Relaxed structures: CoSnF6

In CoSnF6, the spins of the Co atoms were started parallel, alternating in sign from one plane of Co to the next, or absent. The atoms, the lattice and the sizes of the moments relaxed in each state.

CoSnF6 (I4/m), spins ferromagnetic, relaxed in PBEsol:
{"group": "I4/m", "cell": {"a": 5.485, "c": 7.952}, "sites": [["Co", "2a", 0, 0, 0], ["F", "4e", 0, 0, 0.2501], ["F", "8h", 0.1863, 0.6903, 0.5], ["Sn", "2b", 0, 0, 0.5]]}

CoSnF6 (I4/m), spins ferromagnetic, relaxed in r2SCAN:
{"group": "I4/m", "cell": {"a": 5.496, "c": 7.932}, "sites": [["Co", "2a", 0, 0, 0], ["F", "4e", 0, 0, 0.2506], ["F", "8h", 0.1853, 0.6937, 0.5], ["Sn", "2b", 0, 0, 0.5]]}

CoSnF6 (I4/m), spins alternating (001) planes, relaxed in PBEsol:
{"group": "I4/m", "cell": {"a": 5.49, "c": 7.946}, "sites": [["Co", "2a", 0, 0, 0], ["F", "4e", 0, 0, 0.2499], ["F", "8h", 0.1878, 0.3084, 0.5], ["Sn", "2b", 0, 0, 0.5]]}

CoSnF6 (I4/m), spins alternating (001) planes, relaxed in r2SCAN:
{"group": "I4/m", "cell": {"a": 5.497, "c": 7.929}, "sites": [["Co", "2a", 0, 0, 0], ["F", "4e", 0, 0, 0.2505], ["F", "8h", 0.1858, 0.3059, 0.5], ["Sn", "2b", 0, 0, 0.5]]}

CoSnF6 (started in I4/m), spins alternating (110) planes, relaxed in PBEsol (doubtful: the cells may differ in a second way, such as a distortion that only some of them made, so their differences needn't come from the stated change):
{"group": "C2/m", "cell": {"a": 7.759, "b": 7.969, "c": 5.445, "beta": 134.42}, "sites": [["Co", "2a", 0, 0, 0], ["F", "4g", 0, 0.2507, 0], ["F", "4i", 0.1877, 0.5, 0.8772], ["F", "4i", 0.1941, 0, 0.5057], ["Sn", "2b", 0, 0.5, 0]]}

CoSnF6 (started in I4/m), spins alternating (110) planes, relaxed in r2SCAN (doubtful: the cells may differ in a second way, such as a distortion that only some of them made, so their differences needn't come from the stated change):
{"group": "C2/m", "cell": {"a": 7.758, "b": 7.977, "c": 5.431, "beta": 134.2}, "sites": [["Co", "2a", 0, 0, 0], ["F", "4g", 0, 0.2527, 0], ["F", "4i", 0.1863, 0.5, 0.8771], ["F", "4i", 0.1974, 0, 0.5097], ["Sn", "2b", 0, 0.5, 0]]}

CoSnF6 (started in I4/m), spins alternating (101) planes, relaxed in PBEsol (doubtful: the cells may differ in a second way, such as a distortion that only some of them made, so their differences needn't come from the stated change):
{"group": "P-1", "cell": {"a": 5.235, "b": 5.235, "c": 5.495, "alpha": 61.56, "beta": 61.56, "gamma": 60.01}, "sites": [["Co", "1a", 0, 0, 0], ["F", "2i", 0.1305, 0.7482, 0.7486], ["F", "2i", 0.2518, 0.6274, 0.2514], ["F", "2i", 0.3727, 0.1305, 0.7486], ["Sn", "1h", 0.5, 0.5, 0.5]]}

CoSnF6 (started in I4/m), spins alternating (101) planes, relaxed in r2SCAN (doubtful: the cells may differ in a second way, such as a distortion that only some of them made, so their differences needn't come from the stated change):
{"group": "P-1", "cell": {"a": 5.171, "b": 5.172, "c": 5.49, "alpha": 61.92, "beta": 61.91, "gamma": 60.02}, "sites": [["Co", "1a", 0, 0, 0], ["F", "2i", 0.1242, 0.7458, 0.7472], ["F", "2i", 0.2544, 0.6167, 0.2527], ["F", "2i", 0.3831, 0.124, 0.7474], ["Sn", "1h", 0.5, 0.5, 0.5]]}

CoSnF6 (I4/m), no spin, relaxed in PBEsol:
{"group": "I4/m", "cell": {"a": 5.42, "c": 7.851}, "sites": [["Co", "2a", 0, 0, 0], ["F", "4e", 0, 0, 0.2438], ["F", "8h", 0.1874, 0.7031, 0], ["Sn", "2b", 0, 0, 0.5]]}

CoSnF6 (I4/m), no spin, relaxed in r2SCAN:
{"group": "I4/m", "cell": {"a": 5.433, "c": 7.847}, "sites": [["Co", "2a", 0, 0, 0], ["F", "4e", 0, 0, 0.2454], ["F", "8h", 0.1933, 0.7048, 0], ["Sn", "2b", 0, 0, 0.5]]}
